Cubic Ag3AsSe4 from first principles

The starting structure is a calculated one from the Alexandria database (agm003556660).

How was it computed?
VASP relaxed the cell in r2SCAN, with PBE PAW potentials (As, Se, Ag), a 520 eV cutoff, Gaussian smearing of 0.1 eV. A copy was also relaxed with PBEsol (VASP), the machine-learned potential SevenNet-0 and SCAN+rVV10 (VASP).

Computing times, on virtual CPUs of a shared Intel Xeon server
Method | k-points | One run
r2SCAN (VASP) | 7×7×7 | not given
r2SCAN (GPAW) | 7×7×7 | 9.7 min on 6 CPUs
PBEsol (VASP) | 7×7×7 | not given
r2SCAN+D3(BJ) (GPAW) | 7×7×7 | 4.4 min on 2 CPUs
SCAN+rVV10 (VASP) | 7×7×7 | not given
HSE06 (VASP) | 4×4×4 | not given
HSEsol (VASP) | 4×4×4 | not given
SevenNet-0 | n/a | under 1 s on 1 CPU
One run is the wall time to compute the 8-atom cell from scratch, at fixed geometry with those k-points, plus any analysis of its bands, orbitals and charges, which differs between methods.

SCAN+rVV10 is the meta-GGA SCAN with nonlocal correlation for dispersion forces. The density of states is a broadened average over interpolated bands, and can be 20% or more from the value at the Fermi level itself.

Where are the atoms?
The crystal is cubic (P-43m). Its primitive cell in extended XYZ format, in Å:
8
Lattice="5.9346 0 0 0 5.9346 0 0 0 5.9346" pbc="T T T"
As 0 0 0
Se 1.383 1.383 1.383
Se 1.383 4.552 4.552
Se 4.552 4.552 1.383
Se 4.552 1.383 4.552
Ag 0 2.967 2.967
Ag 2.967 0 2.967
Ag 2.967 2.967 0

What does the calculation predict?
Property | Method and value
Formation energy (eV/atom) | r2SCAN gives −0.069, PBEsol gives 0.005, SevenNet-0 gives −0.086, SCAN+rVV10 gives −0.016
Volume per atom (Å³) | r2SCAN gives 26.13, PBEsol gives 25.30, SevenNet-0 gives 27.06, SCAN+rVV10 gives 25.57
Bulk modulus (GPa) | PBEsol gives 58, SevenNet-0 gives 43
Density of states at E_F (states/eV per atom) | r2SCAN gives 0.39, PBEsol gives 0.48, SCAN+rVV10 gives 0.43
Shear modulus (GPa) | PBEsol gives 10, SevenNet-0 gives 4
Debye temperature from elasticity (K) | PBEsol gives 153, SevenNet-0 gives 96

It has no band gap in r2SCAN, and the states at the Fermi level are mainly Se p and Ag d.

What is known of its stability?
At 0 K, r2SCAN finds no imaginary vibration at the zone centre, though SevenNet-0 finds a vibration that is very soft or unstable.